Trigonal Hf3MoN3 from first principles

The starting structure is that of Hf4N3 (R3m), with 1/4 of the Hf replaced by Mo in one ordered arrangement.

r2SCAN: meta-GGA DFT (VASP), gave the structure
PBEsol: plane-wave DFT (VASP), relaxed for itself
PET-MAD-S 1.6: machine-learned potential, relaxed for itself

Computing times, on virtual CPUs of a shared Intel Xeon server
Method | k-points | One run
r2SCAN (VASP) | 13×13×13 | not given
PBEsol (VASP) | 13×13×13 | not given
v2-sregTM (VASP) | 13×13×13 | not given
PET-MAD-S 1.6 | n/a | under 1 s on 1 CPU
PBEsol+DMFT (w2dynamics) | 12×12×12 | 11 min on 8 CPUs
One run is the wall time to compute the 7-atom cell from scratch, at fixed geometry with those k-points, plus any analysis of its bands, orbitals and charges, which differs between methods. DMFT's k-points and times are for primitive cells, which can have fewer atoms, and one run covers its bands and all the iterations of its loop.

A machine-learned potential finds that this structure, once disturbed, distorts and gains at least 39 meV per atom. The density of states is a broadened average over interpolated bands, and can be 20% or more from the value at the Fermi level itself. The k-mesh alone can make changes of about 3% in the density of states, so its trend here is hardly resolved.

data_Hf3MoN3
_symmetry_space_group_name_H-M 'R3m'
_symmetry_Int_Tables_number 160
_cell_length_a 3.129
_cell_length_b 3.129
_cell_length_c 31.519
_cell_angle_alpha 90
_cell_angle_beta 90
_cell_angle_gamma 120
loop_
_atom_site_label
_atom_site_fract_x
_atom_site_fract_y
_atom_site_fract_z
N1 0 0 0.501
N2 0 0 0.9997
N3 0 0 0.9138
Mo1 0 0 0.6281
Hf1 0 0 0.3754
Hf2 0 0 0.7899
Hf3 0 0 0.2071

Property | r2SCAN | PBEsol | PET-MAD-S 1.6
Formation energy (eV/atom) | −1.153 | −1.164 | −1.142
Volume per atom (Å³) | 12.72 | 12.46 | 12.59
Bulk modulus (GPa) | n/a | n/a | 205
Density of states at E_F (states/eV per atom) | 0.66 | 0.74 | n/a

It has no band gap in r2SCAN, and the states at the Fermi level are mainly Mo d and Hf d. Dynamical mean-field theory (PBEsol+DMFT in w2dynamics; U = 3.7 eV and J = 0.53 eV on Mo d; a static U of 6 eV on N p) describes the paramagnet at 600 K. Such results depend on U and J, and some true Mott insulators stay metals. The paramagnet is a Fermi liquid. It has a mass enhancement of 1.1 and no large unscreened d moment.

At 0 K, PET-MAD-S 1.6 finds it unstable, with imaginary vibration in a supercell of 28 atoms (down to 99i cm⁻¹).